Trigonal Cs2ScCoBr6 from first principles

The starting structure is that of CsScCl3 (P6_3/mmc), with Cl replaced by Br and half of the Sc replaced by Co in one ordered arrangement.

Method
The geometry is from r2SCAN (VASP, 450 eV cutoff) under symmetry constraints. Single-point runs followed with the hybrid HSE06 (VASP). Values from PBEsol (VASP) follow a separate relaxation.

Computing times, on virtual CPUs of a shared Intel Xeon server
Method | k-points | One run
r2SCAN (VASP) | 4×4×4 | not given
r2SCAN (GPAW) | 4×4×4 | 26 min on 8 CPUs
PBEsol (VASP) | 4×4×4 | not given
HSE06 (VASP) | 2×2×2 | not given
One run is the wall time to compute the 10-atom cell from scratch, at fixed geometry with those k-points, plus any analysis of its bands, orbitals and charges, which differs between methods.

The formation energy's elemental references include the Br2 molecule. The spins were started parallel, and another order may lie lower.

Structure
data_Cs2ScCoBr6
_symmetry_space_group_name_H-M 'P-3m1'
_symmetry_Int_Tables_number 164
_cell_length_a 7.716
_cell_length_b 7.716
_cell_length_c 6.205
_cell_angle_alpha 90
_cell_angle_beta 90
_cell_angle_gamma 120
loop_
_atom_site_label
_atom_site_fract_x
_atom_site_fract_y
_atom_site_fract_z
Sc1 0 0 0.5
Co1 0 0 0
Br1 0.1612 0.3224 0.2478
Cs1 0.6667 0.3333 0.2497

Properties
Band gap (eV): r2SCAN gives 1.03, HSE06 gives 2.01, PBEsol gives 0.82
Formation energy (eV/atom): r2SCAN gives −1.841, PBEsol gives −1.585
Spin moment per atom (μB): r2SCAN gives 0.20, HSE06 gives 0.20, PBEsol gives 0.20
Volume per atom (Å³): r2SCAN gives 31.99, PBEsol gives 30.16
Bulk modulus (GPa): PBEsol gives 17
Harmonic-mean electron mass (m_e): r2SCAN gives 0.873, PBEsol gives 0.838

In r2SCAN the valence edge is mainly Co d; the conduction edge is mainly Sc d. In GPAW, r2SCAN gives a band gap of 0.94 eV.

Stability
At 0 K, PBEsol finds no imaginary vibration at the zone centre.